Relaxed structures: Cu2SiTe3

In Cu2SiTe3, every Cu atom was replaced by Li or Ag. Each began in the structure of Cu2SiTe3, and the atoms and the lattice relaxed within its symmetry.

Cu2SiTe3 (Imm2), relaxed in r2SCAN (our DFT code):
{"group": "Imm2", "cell": {"a": 4.23, "b": 12.501, "c": 5.906}, "sites": [["Cu", "4d", 0, 0.3337, 0.9999], ["Si", "2a", 0, 0, 0.0265], ["Te", "2b", 0, 0.5, 0.2567], ["Te", "4d", 0, 0.1689, 0.2593]]}

Cu2SiTe3 (Imm2), relaxed in PBEsol (our DFT code):
{"group": "Imm2", "cell": {"a": 4.213, "b": 12.405, "c": 5.833}, "sites": [["Cu", "4d", 0, 0.3337, 0.9995], ["Si", "2a", 0, 0, 0.0251], ["Te", "2b", 0, 0.5, 0.254], ["Te", "4d", 0, 0.1703, 0.2617]]}

Cu2SiTe3 (Imm2), relaxed in MS-B86bl (VASP):
{"group": "Imm2", "cell": {"a": 4.224, "b": 12.477, "c": 5.902}, "sites": [["Cu", "4d", 0, 0.3332, 0.0003], ["Si", "2a", 0, 0, 0.0253], ["Te", "2b", 0, 0.5, 0.254], ["Te", "4d", 0, 0.1696, 0.2609]]}

Cu2SiTe3 (Imm2), relaxed in r2SCAN+SOC (our DFT code):
{"group": "Imm2", "cell": {"a": 4.238, "b": 12.504, "c": 5.902}, "sites": [["Cu", "4d", 0, 0.3337, 0.0003], ["Si", "2a", 0, 0, 0.9739], ["Te", "2b", 0, 0.5, 0.7433], ["Te", "4d", 0, 0.169, 0.7403]]}

Cu2SiTe3 (Imm2), relaxed in HSE06 (our DFT code):
{"group": "Imm2", "cell": {"a": 4.203, "b": 12.559, "c": 5.98}, "sites": [["Cu", "4d", 0, 0.3343, 0.0001], ["Si", "2a", 0, 0, 0.0301], ["Te", "2b", 0, 0.5, 0.2619], ["Te", "4d", 0, 0.1672, 0.2547]]}

Li2SiTe3 (Imm2), relaxed in r2SCAN (our DFT code):
{"group": "Imm2", "cell": {"a": 4.195, "b": 13.072, "c": 6.466}, "sites": [["Li", "4d", 0, 0.3352, 0.0012], ["Si", "2a", 0, 0, 0.0372], ["Te", "2b", 0, 0.5, 0.2862], ["Te", "4d", 0, 0.16, 0.2378]]}

Li2SiTe3 (Imm2), relaxed in PBEsol (our DFT code):
{"group": "Imm2", "cell": {"a": 4.158, "b": 12.907, "c": 6.403}, "sites": [["Li", "4d", 0, 0.3362, 0.9987], ["Si", "2a", 0, 0, 0.9632], ["Te", "2b", 0, 0.5, 0.7162], ["Te", "4d", 0, 0.1621, 0.7608]]}

Li2SiTe3 (Imm2), relaxed in MS-B86bl (VASP):
{"group": "Imm2", "cell": {"a": 4.221, "b": 13.239, "c": 6.554}, "sites": [["Li", "4d", 0, 0.3352, 0.0016], ["Si", "2a", 0, 0, 0.0368], ["Te", "2b", 0, 0.5, 0.2899], ["Te", "4d", 0, 0.1589, 0.2358]]}

Ag2SiTe3 (Imm2), relaxed in MS-B86bl (VASP):
{"group": "Imm2", "cell": {"a": 4.374, "b": 13.065, "c": 6.36}, "sites": [["Ag", "4d", 0, 0.338, 0.9991], ["Si", "2a", 0, 0, 0.971], ["Te", "2b", 0, 0.5, 0.7144], ["Te", "4d", 0, 0.1616, 0.7575]]}

Ag2SiTe3 (Imm2), relaxed in r2SCAN+SOC (our DFT code):
{"group": "Imm2", "cell": {"a": 4.367, "b": 13.09, "c": 6.415}, "sites": [["Ag", "4d", 0, 0.3389, 0.998], ["Si", "2a", 0, 0, 0.97], ["Te", "2b", 0, 0.5, 0.7113], ["Te", "4d", 0, 0.1607, 0.7605]]}

Ag2SiTe3 (Imm2), relaxed in HSE06 (our DFT code):
{"group": "Imm2", "cell": {"a": 4.301, "b": 13.138, "c": 6.505}, "sites": [["Ag", "4d", 0, 0.3394, 0.0038], ["Si", "2a", 0, 0, 0.0339], ["Te", "2b", 0, 0.5, 0.2903], ["Te", "4d", 0, 0.1597, 0.2348]]}
